Relaxed structures: Fe4CoNi2

In Fe4CoNi2, a fraction x of the Fe atoms was replaced by Ru. Every composition used one cell of 14 atoms with 8 of these sites, and the atoms and the lattice relaxed.

Fe4CoNi2 (Fmm2), spin-polarized, relaxed in r2SCAN:
{"group": "Fmm2", "cell": {"a": 2.89, "b": 3.964, "c": 27.591}, "sites": [["Co", "4a", 0, 0, 0.7127], ["Fe", "4a", 0, 0, 0.141], ["Fe", "4a", 0, 0, 0.2846], ["Fe", "4a", 0, 0, 0.4312], ["Fe", "4a", 0, 0, 0.8579], ["Ni", "4a", 0, 0, 0.0015], ["Ni", "4a", 0, 0, 0.5711]]}

Fe3RuCoNi2 (Amm2), spin-polarized, relaxed in PBEsol:
{"group": "Amm2", "cell": {"a": 2.879, "b": 3.985, "c": 27.657}, "sites": [["Co", "2a", 0, 0, 0.2865], ["Co", "2b", 0.5, 0, 0.7847], ["Fe", "2a", 0, 0, 0.1423], ["Fe", "2a", 0, 0, 0.5666], ["Fe", "2a", 0, 0, 0.7163], ["Fe", "2b", 0.5, 0, 0.07], ["Fe", "2b", 0.5, 0, 0.2153], ["Fe", "2b", 0.5, 0, 0.3559], ["Ni", "2a", 0, 0, 0.0022], ["Ni", "2a", 0, 0, 0.4266], ["Ni", "2b", 0.5, 0, 0.4972], ["Ni", "2b", 0.5, 0, 0.9339], ["Ru", "2a", 0, 0, 0.861], ["Ru", "2b", 0.5, 0, 0.6416]]}

Fe3Ru5Co2Ni4 (Amm2), spin-polarized, relaxed in PBEsol (doubtful):
{"group": "Amm2", "cell": {"a": 3.576, "b": 3.624, "c": 24.923}, "sites": [["Co", "2a", 0, 0, 0.287], ["Co", "2b", 0.5, 0, 0.7868], ["Fe", "2b", 0.5, 0, 0.0691], ["Fe", "2b", 0.5, 0, 0.2159], ["Fe", "2b", 0.5, 0, 0.6421], ["Ni", "2a", 0, 0, 0.4299], ["Ni", "2a", 0, 0, 0.9984], ["Ni", "2b", 0.5, 0, 0.4984], ["Ni", "2b", 0.5, 0, 0.93], ["Ru", "2a", 0, 0, 0.1422], ["Ru", "2a", 0, 0, 0.5682], ["Ru", "2a", 0, 0, 0.7161], ["Ru", "2a", 0, 0, 0.8583], ["Ru", "2b", 0.5, 0, 0.3576]]}

FeRu3CoNi2 (Amm2), spin-polarized, relaxed in PBEsol (doubtful):
{"group": "Amm2", "cell": {"a": 3.617, "b": 3.638, "c": 24.935}, "sites": [["Co", "2a", 0, 0, 0.2874], ["Co", "2b", 0.5, 0, 0.7872], ["Fe", "2b", 0.5, 0, 0.2174], ["Fe", "2b", 0.5, 0, 0.6424], ["Ni", "2a", 0, 0, 0.4291], ["Ni", "2a", 0, 0, 0.9967], ["Ni", "2b", 0.5, 0, 0.4971], ["Ni", "2b", 0.5, 0, 0.929], ["Ru", "2a", 0, 0, 0.144], ["Ru", "2a", 0, 0, 0.5685], ["Ru", "2a", 0, 0, 0.7166], ["Ru", "2a", 0, 0, 0.8582], ["Ru", "2b", 0.5, 0, 0.0692], ["Ru", "2b", 0.5, 0, 0.3573]]}

Ru4CoNi2 (Fmm2), spin-polarized, relaxed in r2SCAN:
{"group": "Fmm2", "cell": {"a": 3.722, "b": 3.723, "c": 24.985}, "sites": [["Co", "4a", 0, 0, 0.7103], ["Ni", "4a", 0, 0, 0.0049], ["Ni", "4a", 0, 0, 0.5703], ["Ru", "4a", 0, 0, 0.1408], ["Ru", "4a", 0, 0, 0.2814], ["Ru", "4a", 0, 0, 0.4343], ["Ru", "4a", 0, 0, 0.8581]]}

Ru4CoNi2 (started in Fmm2), spin-polarized, relaxed in PBEsol:
{"group": "I4mm", "cell": {"a": 2.603, "c": 25.011}, "sites": [["Co", "2a", 0, 0, 0.2896], ["Ni", "2a", 0, 0, 0.4292], ["Ni", "2a", 0, 0, 0.9955], ["Ru", "2a", 0, 0, 0.1419], ["Ru", "2a", 0, 0, 0.5657], ["Ru", "2a", 0, 0, 0.7186], ["Ru", "2a", 0, 0, 0.8594]]}
